Relaxed structures: Ti

The outermost plane of Ti on both faces of a (11-20) film of Ti was replaced by Al, Nb or Ta. The film has 12 atoms in its cell. They relaxed, at the in-plane lattice that an earlier step gave it.

A (11-20) film of Ti, about 9 Å thick, relaxed in PBE (VASP):
12
Lattice="4.6426 0 0 0 5.0803 0 0 0 20.3407" pbc="T T F"
Ti 3.482 1.015 6.614
Ti 1.161 4.066 6.614
Ti 1.161 1.716 8.007
Ti 3.482 3.365 8.007
Ti 3.482 0.873 9.43
Ti 1.161 4.207 9.43
Ti 1.161 1.667 10.911
Ti 3.482 3.413 10.911
Ti 3.482 0.824 12.334
Ti 1.161 4.256 12.334
Ti 1.161 1.526 13.727
Ti 3.482 3.555 13.727

A (11-20) film of Ti, about 9 Å thick, with Al for the outermost Ti, relaxed in PBE (VASP):
12
Lattice="4.6426 0 0 0 5.0803 0 0 0 20.1151" pbc="T T F"
Al 3.482 0.898 6.435
Al 1.161 4.182 6.435
Ti 1.161 1.641 7.771
Ti 3.482 3.439 7.771
Ti 3.482 0.912 9.337
Ti 1.161 4.169 9.337
Ti 1.161 1.629 10.778
Ti 3.482 3.452 10.778
Ti 3.482 0.899 12.344
Ti 1.161 4.181 12.344
Al 1.161 1.642 13.68
Al 3.482 3.438 13.68

A (11-20) film of Ti, about 9 Å thick, with Nb for the outermost Ti, relaxed in PBE (VASP):
12
Lattice="4.6426 0 0 0 5.0803 0 0 0 20.1151" pbc="T T F"
Nb 3.482 0.84 6.582
Nb 1.161 4.24 6.582
Ti 1.161 1.752 7.883
Ti 3.482 3.329 7.883
Ti 3.482 0.835 9.335
Ti 1.161 4.246 9.335
Ti 1.161 1.706 10.781
Ti 3.482 3.375 10.781
Ti 3.482 0.789 12.232
Ti 1.161 4.292 12.232
Nb 1.161 1.7 13.533
Nb 3.482 3.381 13.533

A (11-20) film of Ti, about 9 Å thick, with Ta for the outermost Ti, relaxed in PBE (VASP):
12
Lattice="4.6426 0 0 0 5.0803 0 0 0 20.1151" pbc="T T F"
Ta 3.482 0.852 6.576
Ta 1.161 4.228 6.576
Ti 1.161 1.734 7.858
Ti 3.482 3.346 7.858
Ti 3.482 0.854 9.325
Ti 1.161 4.226 9.325
Ti 1.161 1.686 10.79
Ti 3.482 3.394 10.79
Ti 3.482 0.806 12.257
Ti 1.161 4.274 12.257
Ta 1.161 1.688 13.539
Ta 3.482 3.392 13.539
